Relaxed structures: SiO2

In SiO2, one Si atom in 12 was replaced by Ge or Sn. All runs used one cell of 36 atoms, in which the atoms and the lattice relaxed.

Sn substituting for Si in SiO2 (P6322), 1 in 12, relaxed in PBEsol (VASP):
{"group": "P3", "cell": {"a": 8.867, "c": 8.717}, "sites": [["O", "1a", 0, 0, 0.7562], ["O", "1b", "1/3", "2/3", 0.7513], ["O", "1c", "2/3", "1/3", 0.7202], ["O", "3d", 0.0379, 0.7023, 0.2525], ["O", "3d", 0.0464, 0.8554, 0.5119], ["O", "3d", 0.1413, 0.6165, 0.5055], ["O", "3d", 0.1914, 0.144, 0.0018], ["O", "3d", 0.2169, 0.7483, 0.9983], ["O", "3d", 0.4768, 0.2869, 0.4704], ["O", "3d", 0.5155, 0.4132, 0.0171], ["Si", "1a", 0, 0, 0.5717], ["Si", "1a", 0, 0, 0.9405], ["Si", "1b", "1/3", "2/3", 0.5666], ["Si", "1b", "1/3", "2/3", 0.9359], ["Si", "1c", "2/3", "1/3", 0.5353], ["Si", "3d", 0.0082, 0.6737, 0.435], ["Si", "3d", 0.0247, 0.6854, 0.0681], ["Sn", "1c", "2/3", "1/3", 0.94]]}
